Relaxed structures: La2Co2Ge2N

Films of La2Co2Ge2N with (010) faces were cut to different thicknesses. Each has the bulk's composition, and bare surfaces. Indices refer to the conventional cell of the ordered crystal (C2/m). The in-plane lattice was held at the bulk's, and all atoms relaxed.

La2Co2Ge2N (C2/m), relaxed in PBEsol:
{"group": "C2/m", "cell": {"a": 11.068, "b": 3.926, "c": 7.037, "beta": 127.43}, "sites": [["Co", "4i", 0.1855, 0, 0.0686], ["Ge", "4i", 0.1773, 0, 0.7266], ["La", "4i", 0.0553, 0.5, 0.2882], ["N", "2a", 0, 0, 0]]}

The (010) surface of La2Co2Ge2N (C2/m), 3.9 Å film, relaxed in r2SCAN:
14
Lattice="9.0655 -0.0758 0 -0.3085 7.0751 0 0 0 14.9636" pbc="T T F"
Ge 2.796 0.392 6.371
Ge 5.961 6.607 6.371
La 8.456 1.725 6.702
N 4.378 3.5 6.74
La 0.301 5.275 6.702
Co 2.864 2.665 6.767
Co 5.893 4.334 6.767
N 0 0 8.223
Co 1.514 0.835 8.197
Co 7.243 6.165 8.197
La 4.988 1.699 8.262
La 3.769 5.3 8.262
Ge 1.583 3.107 8.593
Ge 7.174 3.892 8.593

The (010) surface of La2Co2Ge2N (C2/m), 3.9 Å film, relaxed in PBEsol:
14
Lattice="8.7928 -0.0042 0 -0.2437 7.0331 0 0 0 14.9636" pbc="T T F"
Ge 2.807 0.402 6.354
Ge 5.743 6.627 6.354
La 8.198 1.776 6.66
La 0.351 5.253 6.66
Co 2.767 2.682 6.783
N 4.275 3.514 6.76
Co 5.782 4.347 6.783
N 0 0 8.204
Co 1.508 0.832 8.181
Co 7.042 6.197 8.181
La 4.869 1.734 8.304
La 3.68 5.295 8.304
Ge 1.468 3.113 8.61
Ge 7.081 3.916 8.61

The (010) surface of La2Co2Ge2N (C2/m), 5.9 Å film, relaxed in r2SCAN:
21
Lattice="9.0655 -0.0758 0 -0.3085 7.0751 0 0 0 16.9272" pbc="T T F"
Ge 2.613 0.548 6.378
Ge 6.144 6.451 6.378
La 8.472 1.576 6.554
La 0.285 5.423 6.554
Co 2.839 2.761 6.747
N 4.378 3.5 6.674
Co 5.918 4.238 6.747
N 0 0 8.464
Co 1.559 0.894 8.464
La 4.907 1.694 8.464
Ge 1.419 3.311 8.464
Ge 7.338 3.688 8.464
La 3.85 5.305 8.464
Co 7.198 6.105 8.464
Co 2.839 2.761 10.18
Co 5.918 4.238 10.18
N 4.378 3.5 10.254
La 8.472 1.576 10.373
La 0.285 5.423 10.373
Ge 2.613 0.548 10.549
Ge 6.144 6.451 10.549

The (010) surface of La2Co2Ge2N (C2/m), 5.9 Å film, relaxed in PBEsol:
21
Lattice="8.7928 -0.0042 0 -0.2437 7.0331 0 0 0 16.9272" pbc="T T F"
Ge 2.641 0.528 6.397
Ge 5.909 6.501 6.397
La 8.249 1.608 6.55
La 0.3 5.421 6.55
N 4.275 3.514 6.646
Co 2.75 2.759 6.754
Co 5.799 4.27 6.754
N 0 0 8.464
Co 1.558 0.897 8.464
La 4.81 1.742 8.464
Ge 1.327 3.309 8.464
Ge 7.222 3.72 8.464
La 3.739 5.287 8.464
Co 6.991 6.132 8.464
Co 2.75 2.759 10.173
Co 5.799 4.27 10.173
N 4.275 3.514 10.282
La 8.249 1.608 10.377
La 0.3 5.421 10.377
Ge 2.641 0.528 10.53
Ge 5.909 6.501 10.53

The (010) surface of La2Co2Ge2N (C2/m), 7.9 Å film, relaxed in r2SCAN:
28
Lattice="9.0655 -0.0758 0 -0.3085 7.0751 0 0 0 18.8907" pbc="T T F"
Ge 2.621 0.48 6.388
Ge 6.136 6.519 6.388
N 4.378 3.5 6.528
La 8.537 1.595 6.634
La 0.22 5.405 6.634
Co 2.873 2.707 6.699
Co 5.884 4.292 6.699
La 4.931 1.749 8.338
La 3.826 5.251 8.338
N 0 0 8.5
Co 1.586 0.832 8.503
Ge 1.512 3.212 8.468
Ge 7.245 3.787 8.468
Co 7.171 6.168 8.503
Ge 2.866 0.288 10.423
Co 2.793 2.668 10.388
N 4.378 3.5 10.391
Co 5.964 4.331 10.388
Ge 5.891 6.712 10.423
La 8.513 1.675 10.553
La 0.244 5.324 10.553
Co 1.505 0.792 12.191
Co 7.252 6.207 12.191
La 4.907 1.829 12.257
La 3.85 5.17 12.257
N 0 0 12.362
Ge 1.757 3.019 12.503
Ge 7 3.98 12.503

The (010) surface of La2Co2Ge2N (C2/m), 7.9 Å film, relaxed in PBEsol:
28
Lattice="8.7928 -0.0042 0 -0.2437 7.0331 0 0 0 18.8907" pbc="T T F"
Ge 2.66 0.46 6.403
Ge 5.889 6.569 6.403
N 4.275 3.514 6.512
La 8.295 1.647 6.611
La 0.254 5.382 6.611
Co 2.781 2.711 6.698
Co 5.768 4.318 6.698
La 4.813 1.81 8.373
La 3.736 5.219 8.373
N 0 0 8.457
Co 1.576 0.831 8.484
Ge 1.435 3.208 8.476
Ge 7.114 3.821 8.476
Co 6.973 6.198 8.484
Ge 2.84 0.306 10.414
Co 2.698 2.684 10.407
N 4.275 3.514 10.434
Co 5.851 4.345 10.407
Ge 5.709 6.723 10.414
La 8.254 1.701 10.518
La 0.295 5.328 10.518
Co 1.494 0.803 12.193
Co 7.056 6.226 12.193
La 4.772 1.863 12.28
La 3.777 5.166 12.28
N 0 0 12.379
Ge 1.615 3.054 12.488
Ge 6.934 3.975 12.488

The (010) surface of La2Co2Ge2N (C2/m), 9.8 Å film, relaxed in r2SCAN:
35
Lattice="9.0655 -0.0758 0 -0.3085 7.0751 0 0 0 20.8543" pbc="T T F"
Ge 2.654 0.485 6.39
Ge 6.103 6.515 6.39
La 8.513 1.6 6.597
N 4.378 3.5 6.552
La 0.244 5.4 6.597
Co 2.874 2.711 6.703
Co 5.883 4.289 6.703
N 0 0 8.392
La 4.925 1.746 8.383
La 3.832 5.254 8.383
Co 1.601 0.845 8.49
Ge 1.509 3.225 8.465
Ge 7.248 3.774 8.465
Co 7.156 6.154 8.49
Ge 2.829 0.398 10.427
La 8.476 1.584 10.427
Co 2.777 2.751 10.427
N 4.378 3.5 10.427
Co 5.98 4.248 10.427
La 0.281 5.415 10.427
Ge 5.928 6.601 10.427
Co 1.601 0.845 12.364
Ge 1.509 3.225 12.39
Ge 7.248 3.774 12.39
Co 7.156 6.154 12.364
N 0 0 12.462
La 4.925 1.746 12.471
La 3.832 5.254 12.471
Co 2.874 2.711 14.152
Co 5.883 4.289 14.152
La 8.513 1.6 14.258
N 4.378 3.5 14.302
La 0.244 5.4 14.258
Ge 2.654 0.485 14.465
Ge 6.103 6.515 14.465

The (010) surface of La2Co2Ge2N (C2/m), 9.8 Å film, relaxed in PBEsol:
35
Lattice="8.7928 -0.0042 0 -0.2437 7.0331 0 0 0 20.8543" pbc="T T F"
Ge 2.712 0.46 6.417
Ge 5.837 6.569 6.417
N 4.275 3.514 6.537
La 8.275 1.64 6.579
La 0.274 5.389 6.579
Co 2.784 2.71 6.713
Co 5.765 4.318 6.713
N 0 0 8.36
La 4.813 1.807 8.418
La 3.736 5.222 8.418
Co 1.59 0.854 8.473
Ge 1.412 3.232 8.471
Ge 7.137 3.797 8.471
Co 6.959 6.175 8.473
Ge 2.79 0.398 10.427
La 8.244 1.607 10.427
Co 2.682 2.745 10.427
N 4.275 3.514 10.427
Co 5.868 4.284 10.427
La 0.305 5.421 10.427
Ge 5.759 6.631 10.427
Co 1.59 0.854 12.381
La 4.813 1.807 12.436
Ge 1.412 3.232 12.383
Ge 7.137 3.797 12.383
La 3.736 5.222 12.436
Co 6.959 6.175 12.381
N 0 0 12.495
Co 2.784 2.71 14.141
Co 5.765 4.318 14.141
La 8.275 1.64 14.275
N 4.275 3.514 14.318
La 0.274 5.389 14.275
Ge 2.712 0.46 14.437
Ge 5.837 6.569 14.437
